Crystal record: TiGeSiO6 (P2)

The starting structure is that of SiO2 (P6_222), with 1/3 of the Si replaced by Ge and 1/3 of the Si replaced by Ti in one ordered arrangement.

We optimised the atoms and lattice with plane-wave r2SCAN in VASP, keeping the symmetry. We then ran the hybrid HSE06 (VASP) on the result. For comparison we relaxed it with PBEsol (VASP) and the machine-learned potential MACE-MPA-0.

Computing times, on virtual CPUs of a shared AMD EPYC server
Method | k-points | One run
r2SCAN (VASP) | 6×4×6 | not given
r2SCAN (GPAW) | 6×4×6 | 5.1 min on 8 CPUs
PBEsol (VASP) | 6×4×6 | not given
mBJ (VASP) | 6×4×6 | not given
HSE06 (VASP) | 3×3×3 | not given
MACE-MPA-0 | n/a | under 1 s on 1 CPU
One run is the wall time to compute the 9-atom cell from scratch, at fixed geometry with those k-points, plus any analysis of its bands, orbitals and charges, which differs between methods.

A machine-learned potential finds that this structure, once disturbed, distorts and gains at least 12 meV per atom.

Property | Method and value
Band gap (eV) | r2SCAN gives 4.74, HSE06 gives 6.05, PBEsol gives 4.25
Formation energy (eV/atom) | r2SCAN gives −2.660, PBEsol gives −2.520, MACE-MPA-0 gives −2.626
Volume per atom (Å³) | r2SCAN gives 16.63, PBEsol gives 16.70, MACE-MPA-0 gives 16.97
Harmonic-mean electron mass (m_e) | PBEsol gives 2.840
Harmonic-mean hole mass (m_e) | r2SCAN gives 2.55, PBEsol gives 2.54

In r2SCAN the gap is indirect; the valence edge is mainly O p; the conduction edge is mainly Ti d.

At 0 K, MACE-MPA-0 finds it unstable, with imaginary vibration at the zone centre (down to 75i cm⁻¹).

The crystal is monoclinic, P2 (No. 3), with a = 5.276 Å, b = 5.931 Å, c = 5.423 Å, β = 118.1°. Its sites are O 2e (0.430, 0.486, 0.232), 2e (0.220, 0.174, 0.420), 2e (0.195, 0.840, 0.791); Si 1d (1/2, 0.329, 1/2); Ti 1c (1/2, 0.663, 0); Ge 1b (0, 0.008, 1/2). Ti has 4 O at 1.80 Å; Si has 4 O at 1.61 to 1.62 Å; Ge has 4 O at 1.73 to 1.74 Å.